Relaxed structures: Hf2AlB6

The outermost plane of Hf on both faces of a (10-10) film of Hf2AlB6 was replaced by Ti, Zr or Nb. The film has 18 atoms in its cell. They relaxed, at the in-plane lattice that an earlier step gave it.

A (10-10) film of Hf2AlB6, about 9 Å thick ({11-20} on the underlying hexagonal axes), relaxed in PBEsol:
18
Lattice="3.3945 0 0 0 5.3405 0 0 0 20.7068" pbc="T T F"
Hf 0 0 6.45
B 1.697 1.833 6.568
B 1.697 3.507 6.568
Al 0 2.67 7.895
B 1.697 0.877 8.033
B 1.697 4.463 8.033
Hf 0 0 9.611
B 1.697 1.782 9.572
B 1.697 3.558 9.572
B 1.697 0.888 11.135
Hf 0 2.67 11.096
B 1.697 4.452 11.135
B 1.697 1.793 12.674
B 1.697 3.548 12.674
Al 0 0 12.812
B 1.697 0.837 14.138
B 1.697 4.504 14.138
Hf 0 2.67 14.257

A (10-10) film of Hf2AlB6, about 9 Å thick ({11-20} on the underlying hexagonal axes), with Ti for the outermost Hf, relaxed in PBEsol:
18
Lattice="3.3945 0 0 0 5.3405 0 0 0 20.807" pbc="T T F"
B 1.697 1.838 6.643
B 1.697 3.503 6.643
Ti 0 0 6.653
Al 0 2.67 7.928
B 1.697 0.869 8.076
B 1.697 4.471 8.076
B 1.697 1.784 9.624
B 1.697 3.556 9.624
Hf 0 0 9.653
B 1.697 0.886 11.183
Hf 0 2.67 11.154
B 1.697 4.454 11.183
B 1.697 1.801 12.731
B 1.697 3.539 12.731
Al 0 0 12.879
B 1.697 0.833 14.164
Ti 0 2.67 14.154
B 1.697 4.508 14.164

A (10-10) film of Hf2AlB6, about 9 Å thick ({11-20} on the underlying hexagonal axes), with Zr for the outermost Hf, relaxed in PBEsol:
18
Lattice="3.3945 0 0 0 5.3405 0 0 0 20.807" pbc="T T F"
Zr 0 0 6.467
B 1.697 1.842 6.637
B 1.697 3.499 6.637
Al 0 2.67 7.972
B 1.697 0.877 8.082
B 1.697 4.464 8.082
B 1.697 1.782 9.622
B 1.697 3.559 9.622
Hf 0 0 9.66
Hf 0 2.67 11.147
B 1.697 0.889 11.185
B 1.697 4.452 11.185
B 1.697 1.794 12.725
B 1.697 3.547 12.725
Al 0 0 12.834
B 1.697 0.829 14.17
B 1.697 4.512 14.17
Zr 0 2.67 14.339

A (10-10) film of Hf2AlB6, about 9 Å thick ({11-20} on the underlying hexagonal axes), with Nb for the outermost Hf, relaxed in PBEsol:
18
Lattice="3.3945 0 0 0 5.3405 0 0 0 20.807" pbc="T T F"
Nb 0 0 6.646
B 1.697 1.817 6.586
B 1.697 3.523 6.586
Al 0 2.67 7.866
B 1.697 0.888 8.086
B 1.697 4.453 8.086
B 1.697 1.785 9.621
B 1.697 3.555 9.621
Hf 0 0 9.653
B 1.697 0.885 11.185
Hf 0 2.67 11.154
B 1.697 4.456 11.185
B 1.697 1.782 12.721
B 1.697 3.558 12.721
Al 0 0 12.941
B 1.697 0.853 14.221
Nb 0 2.67 14.161
B 1.697 4.488 14.221
